Relaxed structures: Pd9Au2Zn

In Pd9Au2Zn, one Pd atom in 18 (site 1 of 4) was replaced by Li, Co or Cu. All runs used one cell of 24 atoms, in which the atoms and the lattice relaxed.

Pd9Au2Zn (P4/mmm), relaxed in r2SCAN:
{"group": "P4/mmm", "cell": {"a": 3.932, "c": 11.787}, "sites": [["Au", "2h", 0.5, 0.5, 0.3297], ["Pd", "1a", 0, 0, 0], ["Pd", "2e", 0, 0.5, 0.5], ["Pd", "2g", 0, 0, 0.3289], ["Pd", "4i", 0, 0.5, 0.1584], ["Zn", "1c", 0.5, 0.5, 0]]}

Pd9Au2Zn (P4/mmm), relaxed in PBEsol:
{"group": "P4/mmm", "cell": {"a": 3.898, "c": 11.702}, "sites": [["Au", "2h", 0.5, 0.5, 0.3301], ["Pd", "1a", 0, 0, 0], ["Pd", "2e", 0, 0.5, 0.5], ["Pd", "2g", 0, 0, 0.3293], ["Pd", "4i", 0, 0.5, 0.1594], ["Zn", "1c", 0.5, 0.5, 0]]}

Li substituting for Pd (site 1 of 4) in Pd9Au2Zn (P4/mmm), 1 in 18, relaxed in r2SCAN:
{"group": "I4/mmm", "cell": {"a": 5.581, "c": 23.191}, "sites": [["Au", "8g", 0, 0.5, 0.1634], ["Li", "2a", 0, 0, 0], ["Pd", "2b", 0, 0, 0.5], ["Pd", "4e", 0, 0, 0.1635], ["Pd", "4e", 0, 0, 0.3357], ["Pd", "8f", 0.25, 0.25, 0.25], ["Pd", "16m", 0.2463, 0.2463, 0.0766], ["Zn", "4c", 0, 0.5, 0]]}

Li substituting for Pd (site 1 of 4) in Pd9Au2Zn (P4/mmm), 1 in 18, relaxed in PBEsol:
{"group": "I4/mmm", "cell": {"a": 5.529, "c": 23.056}, "sites": [["Au", "8g", 0, 0.5, 0.1637], ["Li", "2a", 0, 0, 0], ["Pd", "2b", 0, 0, 0.5], ["Pd", "4e", 0, 0, 0.1638], ["Pd", "4e", 0, 0, 0.3353], ["Pd", "8f", 0.25, 0.25, 0.25], ["Pd", "16m", 0.2469, 0.2469, 0.0774], ["Zn", "4c", 0, 0.5, 0]]}

Co substituting for Pd (site 1 of 4) in Pd9Au2Zn (P4/mmm), 1 in 18, spin-polarized, relaxed in r2SCAN:
{"group": "I4/mmm", "cell": {"a": 5.597, "c": 23.102}, "sites": [["Au", "8g", 0, 0.5, 0.1637], ["Co", "2a", 0, 0, 0], ["Pd", "2b", 0, 0, 0.5], ["Pd", "4e", 0, 0, 0.164], ["Pd", "4e", 0, 0, 0.3371], ["Pd", "8f", 0.25, 0.25, 0.25], ["Pd", "16m", 0.2456, 0.2456, 0.0764], ["Zn", "4c", 0, 0.5, 0]]}

Co substituting for Pd (site 1 of 4) in Pd9Au2Zn (P4/mmm), 1 in 18, spin-polarized, relaxed in PBEsol:
{"group": "I4/mmm", "cell": {"a": 5.532, "c": 23.017}, "sites": [["Au", "8g", 0, 0.5, 0.1638], ["Co", "2a", 0, 0, 0], ["Pd", "2b", 0, 0, 0.5], ["Pd", "4e", 0, 0, 0.1644], ["Pd", "4e", 0, 0, 0.3366], ["Pd", "8f", 0.25, 0.25, 0.25], ["Pd", "16m", 0.2457, 0.2457, 0.077], ["Zn", "4c", 0, 0.5, 0]]}

Cu substituting for Pd (site 1 of 4) in Pd9Au2Zn (P4/mmm), 1 in 18, relaxed in r2SCAN:
{"group": "I4/mmm", "cell": {"a": 5.592, "c": 23.104}, "sites": [["Au", "8g", 0, 0.5, 0.1636], ["Cu", "2a", 0, 0, 0], ["Pd", "2b", 0, 0, 0.5], ["Pd", "4e", 0, 0, 0.164], ["Pd", "4e", 0, 0, 0.3366], ["Pd", "8f", 0.25, 0.25, 0.25], ["Pd", "16m", 0.2463, 0.2463, 0.0767], ["Zn", "4c", 0, 0.5, 0]]}

Cu substituting for Pd (site 1 of 4) in Pd9Au2Zn (P4/mmm), 1 in 18, relaxed in PBEsol:
{"group": "I4/mmm", "cell": {"a": 5.54, "c": 22.968}, "sites": [["Au", "8g", 0, 0.5, 0.1639], ["Cu", "2a", 0, 0, 0], ["Pd", "2b", 0, 0, 0.5], ["Pd", "4e", 0, 0, 0.1642], ["Pd", "4e", 0, 0, 0.3362], ["Pd", "8f", 0.25, 0.25, 0.25], ["Pd", "16m", 0.2467, 0.2467, 0.0774], ["Zn", "4c", 0, 0.5, 0]]}
